Relaxed structures: TiTaMo6

In TiTaMo6, one Ti atom in 4 was replaced by Mg, Zr or Pb. All runs used one cell of 32 atoms, in which the atoms and the lattice relaxed.

Mg substituting for Ti in TiTaMo6 (P4/mmm), 1 in 4, relaxed in PBE (VASP):
{"group": "I4/mmm", "cell": {"a": 8.991, "c": 12.739}, "sites": [["Mg", "2a", 0, 0, 0], ["Mo", "8f", 0.25, 0.25, 0.25], ["Mo", "8h", 0.2489, 0.2489, 0], ["Mo", "16n", 0, 0.2494, 0.3757], ["Mo", "16n", 0, 0.2528, 0.1256], ["Ta", "4d", 0, 0.5, 0.25], ["Ta", "4e", 0, 0, 0.2493], ["Ti", "2b", 0, 0, 0.5], ["Ti", "4c", 0, 0.5, 0]]}

Zr substituting for Ti in TiTaMo6 (P4/mmm), 1 in 4, relaxed in PBE (VASP):
{"group": "I4/mmm", "cell": {"a": 9.016, "c": 12.756}, "sites": [["Mo", "8f", 0.25, 0.25, 0.25], ["Mo", "8h", 0.2481, 0.2481, 0.5], ["Mo", "16n", 0, 0.2496, 0.3761], ["Mo", "16n", 0, 0.2527, 0.1257], ["Ta", "4d", 0, 0.5, 0.25], ["Ta", "4e", 0, 0, 0.2515], ["Ti", "2b", 0, 0, 0.5], ["Ti", "4c", 0, 0.5, 0], ["Zr", "2a", 0, 0, 0]]}

Pb substituting for Ti in TiTaMo6 (P4/mmm), 1 in 4, relaxed in PBE (VASP):
{"group": "I4/mmm", "cell": {"a": 9.03, "c": 12.779}, "sites": [["Mo", "8f", 0.25, 0.25, 0.25], ["Mo", "8h", 0.2486, 0.2486, 0.5], ["Mo", "16n", 0, 0.2491, 0.3759], ["Mo", "16n", 0, 0.2561, 0.1276], ["Pb", "2a", 0, 0, 0], ["Ta", "4d", 0, 0.5, 0.25], ["Ta", "4e", 0, 0, 0.2508], ["Ti", "2b", 0, 0, 0.5], ["Ti", "4c", 0, 0.5, 0]]}
